Relaxed structures from a DFT study of interstitial N in CdS (F-43m)

They can include metastable forms and reference structures, such as a clean host or a free molecule. Learned potentials proposed many of the starting structures, and made any amorphous part.

A periodic cell (Cd27NS27, charge -3), relaxed in DD-RSH-CAM:
55
Lattice="-8.8163 0 8.8163 0 8.8163 8.8163 -8.8163 8.8163 0" pbc="T T T"
Cd -2.929 2.932 0.041
Cd -5.903 5.9 0.048
Cd -2.923 0.05 2.927
Cd -0.042 2.932 2.932
Cd -8.767 5.898 2.916
Cd -5.896 8.773 2.921
S -4.407 4.403 4.411
S -7.358 7.352 4.429
S -10.272 10.269 4.431
Cd -5.893 0.055 5.894
Cd -8.778 2.936 5.886
Cd -5.888 5.892 5.891
Cd -0.049 5.898 5.903
Cd -2.923 8.776 5.894
Cd -11.745 11.749 5.89
Cd -8.825 8.81 5.96
S -10.357 7.264 7.277
S -7.289 10.326 7.293
S -7.359 4.423 7.361
S -4.424 7.354 7.362
S -13.204 10.271 7.364
S -10.27 13.196 7.365
Cd -8.817 0.017 8.816
Cd -5.888 2.934 8.778
Cd -2.914 5.899 8.771
Cd -8.814 5.967 8.821
Cd -11.673 8.811 8.809
Cd -5.959 8.808 8.829
Cd -8.816 11.669 8.817
S -13.207 13.224 10.012
S -10.273 4.422 10.276
S -13.206 7.353 10.275
S -16.171 10.278 10.282
S -10.34 10.328 10.345
S -4.426 10.269 10.275
S -7.36 13.196 10.273
S -10.27 16.177 10.275
S -7.268 7.26 10.368
Cd -11.744 5.891 11.745
Cd -8.806 8.81 11.676
Cd -5.887 11.748 11.745
Cd -11.986 11.981 11.984
Cd -14.455 14.457 11.998
S -10.273 7.354 13.209
S -13.226 10 13.224
S -7.36 10.272 13.207
S -16.439 13.221 13.246
N -13.226 13.204 13.23
S -10.013 13.227 13.207
S -13.223 16.437 13.23
Cd -14.468 11.978 14.47
Cd -11.996 14.458 14.459
S -10.279 10.279 16.17
S -16.177 16.178 16.177
S -13.243 13.224 16.443

A periodic cell (Cd27NS27, charge -2, net moment 1 μB), relaxed in DD-RSH-CAM:
55
Lattice="-8.8163 0 8.8163 0 8.8163 8.8163 -8.8163 8.8163 0" pbc="T T T"
Cd -2.906 0.094 2.906
Cd -0.012 2.949 2.942
Cd -8.788 5.885 2.903
Cd -5.908 8.744 2.908
S -4.407 4.395 4.411
S -7.362 7.324 4.421
S -10.258 10.292 4.43
Cd -5.912 0.095 5.915
Cd -8.808 2.951 5.878
Cd -5.884 5.874 5.887
Cd -2.91 8.744 5.91
Cd -8.824 8.803 5.937
Cd -11.747 11.751 5.889
Cd -8.846 14.701 5.916
S -10.347 7.268 7.288
S -7.297 10.3 7.301
S -7.35 4.402 7.36
S -4.416 7.32 7.369
S -13.207 10.295 7.382
S -10.274 13.198 7.368
Cd -8.818 0.031 8.817
Cd -11.762 2.954 8.816
Cd -5.872 2.952 8.819
Cd -8.815 5.933 8.819
Cd -11.697 8.804 8.811
Cd -5.935 8.801 8.827
Cd -8.816 11.671 8.818
Cd -11.723 14.697 8.803
Cd -5.911 14.699 8.834
S -13.175 13.209 10.138
S -10.281 4.402 10.277
S -13.214 7.322 10.268
S -16.162 10.282 10.291
S -10.333 10.3 10.339
S -4.424 10.296 10.255
S -7.357 13.198 10.27
S -10.271 16.187 10.276
S -7.281 7.265 10.355
Cd -11.75 5.874 11.748
Cd -8.808 8.803 11.7
Cd -5.886 11.751 11.746
Cd -11.961 11.881 11.98
Cd -14.499 14.577 11.972
S -10.27 7.323 13.216
S -13.225 10.005 13.226
S -7.374 10.294 13.209
S -10.108 13.211 13.176
N -13.224 13.298 13.228
S -13.224 16.486 13.229
S -16.341 13.208 13.278
Cd -14.488 11.881 14.473
Cd -11.951 14.58 14.482
S -10.288 10.283 16.163
S -16.177 16.187 16.178
S -13.273 13.213 16.316

A periodic cell (Cd27NS27, charge +1, net moment 2 μB), relaxed in HSE06:
55
Lattice="-8.8163 0 8.8163 0 8.8163 8.8163 -8.8163 8.8163 0" pbc="T T T"
Cd -2.673 0.296 2.644
Cd -8.815 5.881 2.943
Cd -2.987 5.882 2.941
Cd -5.921 8.827 2.94
S -4.457 4.412 4.409
S -7.375 7.346 4.413
S -10.286 10.328 4.443
Cd -3.031 2.94 5.881
Cd -5.92 5.881 5.886
Cd -0.136 5.862 5.907
Cd -8.826 8.818 5.876
Cd -2.985 8.825 5.884
Cd -5.929 11.726 5.875
Cd -11.489 5.589 6.168
S -4.452 7.349 7.348
S -13.317 10.227 7.295
S -7.371 4.397 7.362
S -10.286 7.379 7.401
S -7.408 10.298 7.364
S -10.398 13.204 7.374
Cd -5.888 2.937 8.817
Cd -8.836 5.863 8.836
Cd -3.028 5.889 8.837
Cd -11.85 8.824 8.819
Cd -5.927 8.819 8.78
Cd -8.899 11.763 8.818
Cd -2.98 11.76 8.813
Cd -5.929 14.704 8.849
S -10.264 16.136 10.238
S -10.33 4.403 10.287
S -13.274 7.34 10.295
S -7.444 7.414 10.261
S -16.19 10.291 10.282
S -10.396 10.308 10.27
S -4.476 10.303 10.264
S -7.399 13.205 10.273
S -13.323 13.271 10.339
Cd -8.838 2.958 11.741
Cd -6.196 5.8 11.68
Cd -8.952 8.851 11.738
Cd -11.846 11.776 11.764
Cd -5.927 11.791 11.762
S -12.543 16.014 13.071
S -10.347 7.346 13.229
S -13.27 10.281 13.233
S -7.427 10.295 13.167
S -10.263 13.162 13.203
N -14.092 16.146 13.244
S -16.263 13.194 13.292
Cd -8.816 11.729 14.716
Cd -6.142 8.867 14.751
S -10.32 10.283 16.17
S -13.293 13.205 16.179
S -16.248 16.101 16.181
Cd -8.819 8.833 17.608

A periodic cell (Cd27NS27, charge +1, net moment 2 μB), relaxed in DD-RSH-CAM:
55
Lattice="-8.8163 0 8.8163 0 8.8163 8.8163 -8.8163 8.8163 0" pbc="T T T"
Cd -2.697 0.285 2.656
Cd -8.815 5.881 2.943
Cd -2.983 5.88 2.939
Cd -5.92 8.824 2.941
S -4.457 4.412 4.406
S -7.378 7.346 4.414
S -10.287 10.323 4.436
Cd -3.022 2.943 5.873
Cd -5.919 5.882 5.885
Cd -0.129 5.863 5.904
Cd -8.83 8.816 5.874
Cd -2.98 8.826 5.886
Cd -5.93 11.723 5.877
Cd -11.511 5.601 6.154
S -4.453 7.352 7.348
S -13.301 10.233 7.302
S -7.372 4.399 7.36
S -10.287 7.372 7.393
S -7.409 10.294 7.361
S -10.394 13.204 7.373
Cd -5.889 2.937 8.816
Cd -8.835 5.866 8.834
Cd -3.019 5.895 8.832
Cd -11.84 8.815 8.821
Cd -5.928 8.82 8.78
Cd -8.895 11.762 8.818
Cd -2.98 11.761 8.813
Cd -5.927 14.701 8.85
S -10.268 16.14 10.247
S -10.327 4.401 10.285
S -13.274 7.337 10.296
S -7.437 7.41 10.264
S -16.191 10.29 10.284
S -10.392 10.306 10.27
S -4.48 10.305 10.261
S -7.399 13.206 10.274
S -13.306 13.262 10.331
Cd -8.837 2.957 11.744
Cd -6.185 5.779 11.659
Cd -8.945 8.846 11.74
Cd -11.836 11.769 11.771
Cd -5.925 11.792 11.759
S -12.58 16.018 13.075
S -10.344 7.345 13.228
S -13.27 10.279 13.236
S -7.425 10.298 13.166
S -10.266 13.171 13.206
S -16.255 13.197 13.289
N -14.118 16.157 13.251
Cd -8.819 11.733 14.712
Cd -6.151 8.895 14.778
S -10.319 10.286 16.172
S -13.297 13.203 16.18
S -16.246 16.101 16.183
Cd -8.822 8.83 17.613
